Relaxed structures: Mn2SeTe

In Mn2SeTe, every Mn atom was replaced by Fe, Zn or Cd. Each began in the structure of Mn2SeTe, and the atoms and the lattice relaxed within its symmetry.

Zn2SeTe (P-6m2), unstable to distortion according to a learned potential, relaxed in PBE (VASP):
{"group": "P-6m2", "cell": {"a": 3.931, "c": 6.543}, "sites": [["Se", "1b", 0, 0, 0.5], ["Te", "1e", "2/3", "1/3", 0], ["Zn", "2h", "1/3", "2/3", 0.2676]]}

Zn2SeTe (P-6m2), held on the lattice of Mn2SeTe, relaxed in PBE (VASP):
{"group": "P-6m2", "cell": {"a": 3.929, "c": 6.367}, "sites": [["Se", "1b", 0, 0, 0.5], ["Te", "1e", "2/3", "1/3", 0], ["Zn", "2h", "1/3", "2/3", 0.2668]]}
